Computed properties of HgCd4S3Se2 (R3m)

This crystal was built from HgZn4S3Se2 (R3m; itself made from ZnS by substitution) by replacing Zn by Cd.

Method
VASP relaxed the cell in PBEsol, with PBE PAW potentials (S, Se, Cd, Hg), a 500 eV cutoff, Gaussian smearing of 0.1 eV. That geometry also served for the hybrid HSE06 (VASP) and r2SCAN (VASP). A copy was also relaxed with the machine-learned potential MACE-MPA-0.

Computing times, on virtual CPUs of a shared Intel Xeon server
Method | k-points | One run
PBEsol (VASP) | 7×7×2 | 4.1 min on 1 CPU
r2SCAN (VASP) | 7×7×2 | 20 min on 2 CPUs
HSE06 (VASP) | 4×4×1 | 7 min on 6 CPUs
MACE-MPA-0 | n/a | under 1 s on 1 CPU
One run is the wall time to compute the 10-atom cell from scratch, at fixed geometry with those k-points, plus any analysis of its bands, orbitals and charges, which differs between methods.

Spin-orbit coupling is left out of the properties listed below, though the crystal holds Hg. The formation energy's elemental references include the S8 molecule.

Structure
The crystal is trigonal (R3m). Its primitive cell in POSCAR format:
HgCd4S3Se2
1.0
-4.2051 0 0
-2.1025 3.6417 0
2.1025 -1.2139 -17.1914
S Cd Se Hg
3 4 2 1
Direct
0.0489 0.0489 0.1468
0.8507 0.8507 0.5522
0.6513 0.6513 0.9539
0.9998 0.9998 0.9994
0.3974 0.3974 0.1921
0.1991 0.1991 0.5973
0.6024 0.6024 0.8071
0.4486 0.4486 0.3457
0.2503 0.2503 0.7509
0.8015 0.8015 0.4046

Hg has 1 S at 2.54 and 3 Se at 2.63 Å.

Stability
At 0 K, MACE-MPA-0 finds no imaginary vibration in a supercell of 40 atoms.

Properties
Property | Method and value
Band gap (eV) | PBEsol gives 0.09, HSE06 gives 1.09, r2SCAN gives 0.57
Formation energy (eV/atom) | PBEsol gives −0.509, MACE-MPA-0 gives −0.542
Volume per atom (Å³) | PBEsol gives 26.33, MACE-MPA-0 gives 28.00
Bulk modulus (GPa) | MACE-MPA-0 gives 45

The PBEsol gap is so narrow that the bands may be crossed or inverted.